Relaxed structures: Mg3Zn2O5

Films of Mg3Zn2O5 with (110) faces were cut to different thicknesses. Each has the bulk's composition, and bare surfaces. Indices refer to the conventional cell of the ordered crystal (I4/mmm). On the cubic axes of the simpler crystal in which Mg and Zn aren't told apart, (110) is of the type {100}. The in-plane lattice was held at the bulk's, and all atoms relaxed.

Mg3Zn2O5 (I4/mmm), relaxed in PBE (Quantum ESPRESSO):
{"group": "I4/mmm", "cell": {"a": 3.031, "c": 21.444}, "sites": [["Mg", "2a", 0, 0, 0], ["Mg", "4e", 0, 0, 0.4005], ["O", "2b", 0, 0, 0.5], ["O", "4e", 0, 0, 0.0984], ["O", "4e", 0, 0, 0.3012], ["Zn", "4e", 0, 0, 0.1997]]}

The (110) surface of Mg3Zn2O5 (I4/mmm), 4.3 Å film, relaxed in PBE (Quantum ESPRESSO):
20
Lattice="4.2872 0 0 -2.1436 10.7247 0 0 0 15.1426" pbc="T T F"
O 0 4.286 6.439
O 2.144 6.439 6.439
O 0 0 6.483
Mg 2.144 0 6.546
O 2.144 2.132 6.492
Mg 0 2.153 6.538
Zn 2.144 4.296 6.531
Zn 0 6.429 6.531
O 0 8.592 6.492
Mg 2.144 8.572 6.538
Mg 0 0 8.596
Mg 2.144 2.153 8.605
Zn 0 4.296 8.612
Zn 2.144 6.429 8.612
Mg 0 8.572 8.605
O 2.144 0 8.659
O 0 2.132 8.651
O 2.144 4.286 8.704
O 0 6.439 8.704
O 2.144 8.592 8.651

The (110) surface of Mg3Zn2O5 (I4/mmm), 6.4 Å film, relaxed in PBE (Quantum ESPRESSO):
30
Lattice="4.2872 0 0 -2.1436 10.7247 0 0 0 17.2852" pbc="T T F"
O 0 4.286 6.439
O 2.144 6.439 6.439
O 0 0 6.498
Mg 2.144 0 6.549
Mg 0 2.147 6.545
O 2.144 2.131 6.5
Zn 2.144 4.29 6.487
Zn 0 6.434 6.487
O 0 8.593 6.5
Mg 2.144 8.578 6.545
Mg 0 0 8.643
O 2.144 0 8.643
O 0 2.119 8.643
Mg 2.144 2.16 8.643
Zn 0 4.306 8.643
O 2.144 4.27 8.643
Zn 2.144 6.419 8.643
O 0 6.454 8.643
Mg 0 8.565 8.643
O 2.144 8.606 8.643
Mg 2.144 0 10.736
Mg 0 2.147 10.741
Mg 2.144 8.578 10.741
O 0 0 10.787
O 2.144 2.131 10.785
O 0 4.286 10.846
Zn 2.144 4.29 10.798
Zn 0 6.434 10.798
O 2.144 6.439 10.846
O 0 8.593 10.785

The (110) surface of Mg3Zn2O5 (I4/mmm), 8.6 Å film, relaxed in PBE (Quantum ESPRESSO):
40
Lattice="4.2872 0 0 -2.1436 10.7247 0 0 0 19.4278" pbc="T T F"
O 0 4.284 6.428
O 2.144 6.44 6.428
O 0 0 6.502
Mg 0 2.138 6.549
O 2.144 2.13 6.503
Zn 2.144 4.282 6.483
Zn 0 6.443 6.483
O 0 8.595 6.503
Mg 2.144 8.586 6.549
Mg 2.144 0 6.559
Mg 0 0 8.649
O 0 2.117 8.65
Mg 2.144 2.156 8.649
Zn 0 4.303 8.606
O 2.144 4.269 8.644
Zn 2.144 6.422 8.606
O 0 6.456 8.644
Mg 0 8.568 8.649
O 2.144 8.608 8.65
O 2.144 0 8.653
O 0 0 10.775
Mg 2.144 0 10.778
O 2.144 2.117 10.778
Mg 0 2.156 10.779
O 0 4.269 10.784
Zn 2.144 4.303 10.822
Zn 0 6.422 10.822
O 2.144 6.456 10.784
O 0 8.608 10.778
Mg 2.144 8.568 10.779
Mg 0 0 12.869
O 2.144 0 12.926
O 0 2.13 12.925
Mg 2.144 2.138 12.879
Zn 0 4.282 12.945
Zn 2.144 6.443 12.945
Mg 0 8.586 12.879
O 2.144 8.595 12.925
O 2.144 4.284 13
O 0 6.44 13
